Relaxed structures: InGaO3

Films of InGaO3 with (100) faces were cut to different thicknesses. Each has the bulk's composition, and bare surfaces. Indices refer to the conventional cell of the ordered crystal (C2/m). The in-plane lattice was held at the bulk's, and all atoms relaxed.

InGaO3 (C2/m), relaxed in PBE (Quantum ESPRESSO):
{"group": "C2/m", "cell": {"a": 13.176, "b": 3.261, "c": 6.078, "beta": 101.81}, "sites": [["Ga", "4i", 0.0901, 0, 0.7933], ["In", "4i", 0.1532, 0.5, 0.3123], ["O", "4i", 0.0159, 0.5, 0.7472], ["O", "4i", 0.1586, 0, 0.0911], ["O", "4i", 0.1715, 0, 0.5697]]}

The (100) surface of InGaO3 (C2/m), 6.5 Å film, relaxed in PBE (Quantum ESPRESSO):
10
Lattice="3.261 0 0 0 6.0781 0 0 0 17.4359" pbc="T T F"
O 1.631 1.492 6.548
O 1.631 4.239 6.548
In 0 2.866 6.894
Ga 1.631 5.905 7.4
O 0 5.905 8.381
O 0 2.866 9.055
Ga 1.631 2.866 10.036
In 0 5.905 10.542
O 1.631 1.2 10.888
O 1.631 4.531 10.888

The (100) surface of InGaO3 (C2/m), 12.9 Å film, relaxed in PBE (Quantum ESPRESSO):
20
Lattice="3.261 0 0 0 6.0781 0 0 0 23.8997" pbc="T T F"
O 1.631 4.23 6.549
O 1.631 1.459 6.576
In 0 2.849 6.858
Ga 1.631 5.877 7.457
O 0 5.861 8.446
O 0 2.88 9.008
Ga 1.631 2.81 9.961
In 0 5.895 10.647
O 1.631 1.172 10.808
O 1.631 4.417 10.944
O 0 5.7 12.956
O 0 2.868 13.092
In 1.631 4.223 13.252
Ga 0 1.229 13.939
O 1.631 1.159 14.892
O 1.631 4.256 15.454
Ga 0 4.24 16.442
In 1.631 1.19 17.041
O 0 2.58 17.324
O 0 5.887 17.351

The (100) surface of InGaO3 (C2/m), 19.4 Å film, relaxed in PBE (Quantum ESPRESSO):
30
Lattice="3.261 0 0 0 6.0781 0 0 0 30.3635" pbc="T T F"
O 1.631 4.234 6.546
O 1.631 1.459 6.575
In 0 2.851 6.849
Ga 1.631 5.879 7.46
O 0 5.861 8.45
O 0 2.882 8.998
Ga 1.631 2.808 9.947
In 0 5.901 10.657
O 1.631 1.173 10.797
O 1.631 4.411 10.941
O 0 5.691 12.958
O 0 2.831 13.121
In 1.631 4.197 13.223
Ga 0 1.199 13.994
O 1.631 1.118 14.957
O 1.631 4.268 15.406
Ga 0 4.186 16.37
In 1.631 1.189 17.14
O 0 2.554 17.242
O 0 5.772 17.405
O 1.631 0.975 19.423
O 1.631 4.212 19.567
In 0 5.562 19.707
Ga 1.631 2.577 20.417
O 0 2.503 21.366
O 0 5.603 21.914
Ga 1.631 5.585 22.903
In 0 2.535 23.514
O 1.631 1.152 23.818
O 1.631 3.926 23.789
